Relaxed structures: Sb2Se3

In Sb2Se3, one Se atom in 24 (site 3 of 3) was replaced by P, As or Br. All runs used one cell of 40 atoms, in which the atoms and the lattice relaxed.

Sb2Se3 (P21/m), relaxed in r2SCAN:
{"group": "P2_1/m", "cell": {"a": 6.795, "b": 4.024, "c": 10.99, "beta": 96.39}, "sites": [["Sb", "2e", 0.1564, 0.75, 0.1301], ["Sb", "2e", 0.2532, 0.75, 0.4864], ["Se", "2e", 0.0666, 0.25, 0.3107], ["Se", "2e", 0.217, 0.25, 0.951], ["Se", "2e", 0.4324, 0.25, 0.6384]]}

Sb2Se3 (P21/m), relaxed in PBEsol:
{"group": "P2_1/m", "cell": {"a": 6.761, "b": 3.985, "c": 10.635, "beta": 97.45}, "sites": [["Sb", "2e", 0.1531, 0.75, 0.1347], ["Sb", "2e", 0.2543, 0.75, 0.4972], ["Se", "2e", 0.0551, 0.25, 0.318], ["Se", "2e", 0.2265, 0.25, 0.9552], ["Se", "2e", 0.4452, 0.25, 0.6503]]}

P substituting for Se (site 3 of 3) in Sb2Se3 (P21/m), 1 in 24, relaxed in r2SCAN (doubtful: the cells may differ in a second way, such as a distortion that only some of them made, so their differences needn't come from the stated change):
40
Lattice="-6.6158 8.0644 -0.0932 -6.6158 -8.0644 -0.0932 5.0887 0 11.3782" pbc="T T T"
Se -8.175 3.024 0.243
Se -8.206 -1.136 0.321
Se -1.59 -0.88 0.415
Se -7.956 -5.04 0.513
Sb -5.434 -5.04 1.002
Sb -5.842 -0.816 1.363
Sb -5.842 6.865 1.363
Sb -5.915 3.024 1.608
Se -6.906 0.993 3.081
Se -6.906 5.055 3.081
Se -6.66 -2.979 3.585
Se -0.044 0.963 3.678
Se -10.081 -1.199 3.929
Se -3.465 -0.817 4.022
Se -3.398 -5.04 4.148
Se -3.316 3.024 4.074
Sb -5.743 -5.04 5.212
Sb -5.724 -1.092 5.33
Sb 0.892 -0.924 5.423
Sb -2.528 1.054 5.633
Sb -2.528 4.995 5.633
Sb -9 1.082 5.928
Sb -2.384 -3.098 6.021
Sb -5.922 3.024 5.994
Se -4.756 -2.924 7.097
Se 1.859 0.908 7.19
Se -4.746 1.065 7.234
Se -4.746 4.983 7.234
P -1.509 -5.04 7.585
Se -8.076 -0.879 7.825
Se -1.46 -1.138 7.918
Se -1.238 3.024 8.084
Sb -2.276 1.093 9.684
Sb -2.276 4.956 9.684
Sb -2.353 -7.114 9.882
Sb -2.353 -2.966 9.882
Se -6.492 1.048 10.571
Se 0.123 -3.064 10.664
Se 0.057 0.908 10.85
Se 0.057 5.141 10.85

P substituting for Se (site 3 of 3) in Sb2Se3 (P21/m), 1 in 24, relaxed in PBEsol (doubtful: it relaxed to a cell whose proportions differ from the given one's by over 8%):
40
Lattice="-6.8757 7.9158 -0.0609 -6.8757 -7.9158 -0.0609 5.2472 0 10.3682" pbc="T T T"
Se -8.491 -4.947 0.311
Se -8.513 -1.014 0.279
Se -1.638 -0.965 0.34
Se -8.502 2.968 0.349
Sb -6.089 -4.947 1.358
Sb -6.102 -0.988 1.357
Sb -6.091 2.968 1.429
Sb -6.102 6.925 1.357
Se -7.071 -2.958 3.295
Se -7.088 0.988 3.277
Se -7.088 4.949 3.277
Se -10.599 -1.016 3.431
Se -0.195 0.979 3.356
Se -3.693 -4.947 3.512
Se -3.724 -0.963 3.491
Se -3.667 2.968 3.516
Sb -5.934 -4.947 5.148
Sb -5.906 -0.985 5.11
Sb -2.629 1.013 5.076
Sb -9.441 1.065 5.111
Sb -2.629 4.923 5.076
Sb -2.565 -3.044 5.172
Sb 0.97 -0.994 5.171
Sb -6.06 2.968 5.294
Se -4.806 -2.976 6.755
Se -4.839 0.999 6.77
Se 2.07 0.997 6.815
Se -4.839 4.937 6.77
P -1.476 -4.947 6.869
Se -8.315 -0.967 6.929
Se -1.439 -1.012 6.99
Se -1.431 2.968 6.96
Sb -2.32 -6.861 8.781
Sb -2.32 -3.034 8.781
Sb -2.409 0.971 8.884
Sb -2.409 4.965 8.884
Se 0.068 -2.986 9.925
Se -6.808 1.007 9.864
Se 0.018 0.982 9.93
Se 0.018 4.955 9.93

As substituting for Se (site 3 of 3) in Sb2Se3 (P21/m), 1 in 24, relaxed in r2SCAN (doubtful: the cells may differ in a second way, such as a distortion that only some of them made, so their differences needn't come from the stated change):
40
Lattice="-6.722 8.0721 -0.1046 -6.722 -8.0721 -0.1046 5.1895 0 11.2592" pbc="T T T"
Se -8.291 3.027 0.234
Se -8.317 -1.125 0.319
Se -8.122 -5.045 0.445
Se -1.595 -0.893 0.423
Sb -5.624 -5.045 1.033
Sb -5.948 -0.824 1.357
Sb -5.948 6.878 1.357
Sb -6.026 3.027 1.582
Se -6.982 1.004 3.106
Se -6.982 5.05 3.106
Se -6.763 -2.99 3.567
Se -0.041 0.972 3.672
Se -10.266 -1.198 3.84
Se -3.544 -0.82 3.945
Se -3.356 3.027 3.985
Se -3.49 -5.045 4.068
Sb -5.821 -5.045 5.189
Sb -5.791 -1.07 5.315
Sb 0.931 -0.948 5.42
Sb -2.553 1.049 5.545
Sb -2.553 5.005 5.545
Sb -9.173 1.052 5.767
Sb -5.929 3.027 5.842
Sb -2.451 -3.07 5.872
Se -4.784 -2.913 7.038
Se 1.938 0.895 7.143
Se -4.786 1.081 7.143
Se -4.786 4.973 7.143
As -1.48 -5.045 7.524
Se -8.175 -0.905 7.665
Se -1.453 -1.114 7.769
Se -1.297 3.027 7.925
Sb -2.273 1.089 9.568
Sb -2.273 4.965 9.568
Sb -2.351 -7.143 9.738
Sb -2.351 -2.947 9.738
Se -6.616 1.045 10.474
Se 0.106 -3.063 10.578
Se 0.062 0.904 10.727
Se 0.062 5.15 10.727

As substituting for Se (site 3 of 3) in Sb2Se3 (P21/m), 1 in 24, relaxed in PBEsol (doubtful: it relaxed to a cell whose proportions differ from the given one's by over 8%):
40
Lattice="-6.8841 7.9293 -0.0508 -6.8841 -7.9293 -0.0508 5.2379 0 10.3991" pbc="T T T"
Se -8.529 -4.956 0.342
Se -8.53 -0.966 0.332
Se -1.646 -1.016 0.383
Se -8.493 2.973 0.356
Sb -6.117 -4.956 1.361
Sb -6.109 -0.98 1.378
Sb -6.081 2.973 1.422
Sb -6.109 6.927 1.378
Se -7.082 -2.953 3.298
Se -7.098 1.006 3.287
Se -0.198 0.971 3.349
Se -7.098 4.941 3.287
Se -3.707 -4.956 3.542
Se -10.622 -1.027 3.471
Se -3.737 -0.955 3.522
Se -3.646 2.973 3.55
Sb -5.956 -4.956 5.149
Sb -5.926 -0.976 5.123
Sb -2.613 0.999 5.122
Sb -9.468 1.063 5.145
Sb -2.613 4.948 5.122
Sb -2.584 -3.045 5.196
Sb 0.958 -1.006 5.174
Sb -5.994 2.973 5.239
Se -4.835 -2.977 6.753
Se -4.834 1.003 6.771
Se 2.049 0.995 6.804
Se -4.834 4.944 6.771
As -1.421 -4.956 6.968
Se -8.338 -0.959 6.984
Se -1.454 -1.023 7.035
Se -1.441 2.973 6.99
Sb -2.401 -6.906 8.856
Sb -2.401 -3.005 8.856
Sb -2.417 0.974 8.925
Sb -2.417 4.973 8.925
Se -6.883 0.995 9.904
Se 0.001 -2.977 9.955
Se 0.011 0.979 9.962
Se 0.011 4.967 9.962

Br substituting for Se (site 3 of 3) in Sb2Se3 (P21/m), 1 in 24, relaxed in r2SCAN (doubtful: the cells may differ in a second way, such as a distortion that only some of them made, so their differences needn't come from the stated change):
40
Lattice="-6.532 8.2507 -0.1868 -6.532 -8.2507 -0.1868 5.1618 0 11.4458" pbc="T T T"
Se -8.077 3.094 0.183
Se -8.068 -5.157 0.333
Se -7.951 -1.113 0.485
Se -1.419 -0.95 0.672
Sb -5.354 -1.003 1.026
Sb -5.354 7.191 1.026
Sb -5.728 3.094 1.366
Sb -5.658 -5.157 1.456
Se -6.501 1.183 3.131
Se -6.501 5.005 3.131
Se -6.439 -3.259 3.238
Se 0.093 1.196 3.425
Se -9.742 -1.056 3.936
Se -3.304 3.094 3.981
Se -3.245 -5.157 4.079
Se -3.21 -1.007 4.123
Sb -5.723 3.094 4.917
Sb -5.676 -5.157 5.02
Sb -8.902 0.907 5.544
Sb -2.37 -2.969 5.73
Sb -5.649 -1.028 5.66
Sb -2.394 0.994 5.726
Sb -2.394 5.194 5.726
Sb 0.883 -1.035 5.846
Se -4.691 1.019 7.023
Se -4.691 5.169 7.023
Se -4.646 -3.01 7.052
Se 1.886 0.948 7.238
Se -7.895 -1.107 7.467
Se -1.363 -0.955 7.654
Br -1.527 -5.157 7.943
Se -1.451 3.094 8.048
Sb -2.225 1.119 9.728
Sb -2.225 5.069 9.728
Sb -2.368 -7.317 10.088
Sb -2.368 -2.996 10.088
Se -6.375 0.958 10.523
Se 0.157 -3.021 10.71
Se 0.211 0.943 10.687
Se 0.211 5.245 10.687

Br substituting for Se (site 3 of 3) in Sb2Se3 (P21/m), 1 in 24, relaxed in PBEsol:
40
Lattice="-6.3867 8.0394 -0.1383 -6.3867 -8.0394 -0.1383 4.9761 0 10.9515" pbc="T T T"
Se -7.985 -5.025 0.401
Se -7.909 -0.971 0.445
Se -7.89 3.015 0.376
Se -1.522 -1.039 0.583
Sb -5.407 3.015 1.233
Sb -5.502 -5.025 1.29
Sb -5.368 -1.016 1.269
Sb -5.368 7.045 1.269
Se -6.376 1.006 3.145
Se -6.376 5.023 3.145
Se -6.399 -3.008 3.154
Se -0.012 0.998 3.292
Se -9.568 -1.022 3.7
Se -3.184 -5.025 3.791
Se -3.182 -0.988 3.838
Se -3.185 3.015 3.825
Sb -5.508 3.015 5.026
Sb -5.509 -5.025 5.067
Sb -5.533 -1.005 5.176
Sb 0.854 -1.005 5.314
Sb -8.665 0.923 5.302
Sb -2.278 -2.933 5.441
Sb -2.26 1.015 5.593
Sb -2.26 5.015 5.593
Se -4.583 -3.024 6.801
Se -4.606 1.009 6.834
Se -4.606 5.02 6.834
Se 1.804 1.014 6.939
Se -7.784 -1.012 7.351
Se -1.398 -0.998 7.489
Se -1.381 3.015 7.523
Br -1.413 -5.025 7.602
Sb -2.336 1.025 9.393
Sb -2.336 5.005 9.393
Sb -2.467 -7.152 9.547
Sb -2.467 -2.898 9.547
Se -6.332 0.979 10.146
Se 0.055 -2.989 10.284
Se 0.148 0.988 10.274
Se 0.148 5.042 10.274
